Relaxed structures: Cr3Si

Shear strain was applied to Cr3Si between [110] and [001]. The strain is the decrease of the right angle between them, in hundredths of a radian. Only the atoms relaxed in the strained cells.

Cr3Si (Pm-3n), +2.25% shear strain between [110] and [001], relaxed in PBEsol (Quantum ESPRESSO):
{"group": "C2/c", "cell": {"a": 6.314, "b": 6.314, "c": 4.465, "beta": 91.29}, "sites": [["Cr", "4e", 0, 0.0004, 0.75], ["Cr", "8f", 0.125, 0.375, 0.9996], ["Si", "4d", 0.25, 0.25, 0.5]]}

Cr3Si (Pm-3n), +4.5% shear strain between [110] and [001], relaxed in PBEsol (Quantum ESPRESSO):
{"group": "C2/c", "cell": {"a": 6.315, "b": 6.314, "c": 4.466, "beta": 92.58}, "sites": [["Cr", "4e", 0, 0.0008, 0.75], ["Cr", "8f", 0.1251, 0.3749, 0.9992], ["Si", "4d", 0.25, 0.25, 0.5]]}

Cr3Si (Pm-3n), +6.75% shear strain between [110] and [001], relaxed in PBEsol (Quantum ESPRESSO):
{"group": "C2/c", "cell": {"a": 6.317, "b": 6.314, "c": 4.467, "beta": 93.87}, "sites": [["Cr", "4e", 0, 0.0012, 0.75], ["Cr", "8f", 0.1251, 0.3749, 0.9988], ["Si", "4d", 0.25, 0.25, 0.5]]}

Cr3Si (Pm-3n), +6.75% shear strain between [110] and [001], relaxed in r2SCAN (VASP):
{"group": "C2/c", "cell": {"a": 6.329, "b": 6.325, "c": 4.475, "beta": 93.87}, "sites": [["Cr", "4e", 0, 0.0011, 0.75], ["Cr", "8f", 0.1252, 0.3748, 0.9988], ["Si", "4d", 0.25, 0.25, 0.5]]}
